Relaxed structures: TaAu5

Films of TaAu5 with (110) faces were cut to different thicknesses. Each has the bulk's composition, and bare surfaces. Indices refer to the conventional cell of the ordered crystal (P4/mmm). On the cubic axes of the simpler crystal in which Ta and Au aren't told apart, (110) is of the type {100}. The in-plane lattice was held at the bulk's, and all atoms relaxed.

TaAu5 (P4/mmm), relaxed in r2SCAN:
{"group": "P4/mmm", "cell": {"a": 2.934, "c": 12.182}, "sites": [["Au", "1d", 0.5, 0.5, 0.5], ["Au", "2g", 0, 0, 0.3318], ["Au", "2h", 0.5, 0.5, 0.1602], ["Ta", "1a", 0, 0, 0]]}

TaAu5 (P4/mmm), relaxed in PBEsol:
{"group": "P4/mmm", "cell": {"a": 2.903, "c": 12.107}, "sites": [["Au", "1d", 0.5, 0.5, 0.5], ["Au", "2g", 0, 0, 0.3325], ["Au", "2h", 0.5, 0.5, 0.1613], ["Ta", "1a", 0, 0, 0]]}

The (110) surface of TaAu5 (P4/mmm), 4.1 Å film, relaxed in r2SCAN:
12
Lattice="12.1716 0 0 0 4.1516 0 0 0 15.0528" pbc="T T F"
Au 1.986 0 6.463
Au 6.086 0 6.5
Au 10.186 0 6.463
Au 4.078 2.076 6.498
Au 8.094 2.076 6.498
Ta 0 2.076 6.644
Ta 0 0 8.409
Au 4.078 0 8.555
Au 8.094 0 8.555
Au 1.986 2.076 8.59
Au 6.086 2.076 8.553
Au 10.186 2.076 8.59

The (110) surface of TaAu5 (P4/mmm), 4.1 Å film, relaxed in PBEsol:
12
Lattice="12.1072 0 0 0 4.1056 0 0 0 15.0528" pbc="T T F"
Au 1.98 0 6.488
Au 6.054 0 6.516
Au 10.127 0 6.488
Au 4.052 2.053 6.519
Au 8.055 2.053 6.519
Ta 0 2.053 6.634
Ta 0 0 8.419
Au 4.052 0 8.534
Au 8.055 0 8.534
Au 6.054 2.053 8.537
Au 1.98 2.053 8.564
Au 10.127 2.053 8.564

The (110) surface of TaAu5 (P4/mmm), 6.2 Å film, relaxed in r2SCAN:
18
Lattice="12.1716 0 0 0 4.1516 0 0 0 17.1056" pbc="T T F"
Au 1.906 0 6.438
Au 10.266 0 6.438
Au 6.086 0 6.517
Au 4.023 2.076 6.489
Au 8.149 2.076 6.489
Ta 0 2.076 6.726
Ta 0 0 8.553
Au 4.068 0 8.553
Au 8.104 0 8.553
Au 2.04 2.076 8.553
Au 6.086 2.076 8.553
Au 10.131 2.076 8.553
Ta 0 2.076 10.38
Au 6.086 0 10.588
Au 4.023 2.076 10.617
Au 8.149 2.076 10.617
Au 1.906 0 10.668
Au 10.266 0 10.668

The (110) surface of TaAu5 (P4/mmm), 6.2 Å film, relaxed in PBEsol:
18
Lattice="12.1072 0 0 0 4.1056 0 0 0 17.1056" pbc="T T F"
Au 1.922 0 6.469
Au 6.054 0 6.548
Au 10.185 0 6.469
Au 4.013 2.053 6.528
Au 8.094 2.053 6.528
Ta 0 2.053 6.703
Ta 0 0 8.553
Au 4.032 0 8.553
Au 8.075 0 8.553
Au 2.01 2.053 8.553
Au 6.054 2.053 8.553
Au 10.097 2.053 8.553
Ta 0 2.053 10.403
Au 1.922 0 10.636
Au 6.054 0 10.558
Au 10.185 0 10.636
Au 4.013 2.053 10.577
Au 8.094 2.053 10.577

The (110) surface of TaAu5 (P4/mmm), 8.2 Å film, relaxed in r2SCAN:
24
Lattice="12.1716 0 0 0 4.1516 0 0 0 19.1584" pbc="T T F"
Au 1.889 0 6.405
Au 10.283 0 6.405
Au 6.086 0 6.504
Au 3.973 2.076 6.489
Au 8.199 2.076 6.489
Ta 0 2.076 6.639
Ta 0 0 8.539
Au 4.07 0 8.54
Au 8.102 0 8.54
Au 6.086 2.076 8.501
Au 1.99 2.076 8.573
Au 10.182 2.076 8.573
Au 1.99 0 10.585
Au 10.182 0 10.585
Ta 0 2.076 10.619
Au 4.07 2.076 10.618
Au 8.102 2.076 10.618
Au 6.086 0 10.657
Ta 0 0 12.519
Au 3.973 0 12.669
Au 8.199 0 12.669
Au 6.086 2.076 12.654
Au 1.889 2.076 12.754
Au 10.283 2.076 12.754

The (110) surface of TaAu5 (P4/mmm), 8.2 Å film, relaxed in PBEsol:
24
Lattice="12.1072 0 0 0 4.1056 0 0 0 19.1584" pbc="T T F"
Au 1.903 0 6.461
Au 6.054 0 6.54
Au 10.205 0 6.461
Au 3.99 2.053 6.532
Au 8.117 2.053 6.532
Ta 0 2.053 6.654
Au 4.038 0 8.546
Au 8.069 0 8.546
Au 6.054 2.053 8.539
Ta 0 0 8.561
Au 1.981 2.053 8.572
Au 10.126 2.053 8.572
Au 1.981 0 10.586
Au 6.054 0 10.62
Au 10.126 0 10.586
Ta 0 2.053 10.597
Au 4.038 2.053 10.612
Au 8.069 2.053 10.612
Ta 0 0 12.504
Au 3.99 0 12.626
Au 8.117 0 12.626
Au 6.054 2.053 12.619
Au 1.903 2.053 12.697
Au 10.205 2.053 12.697
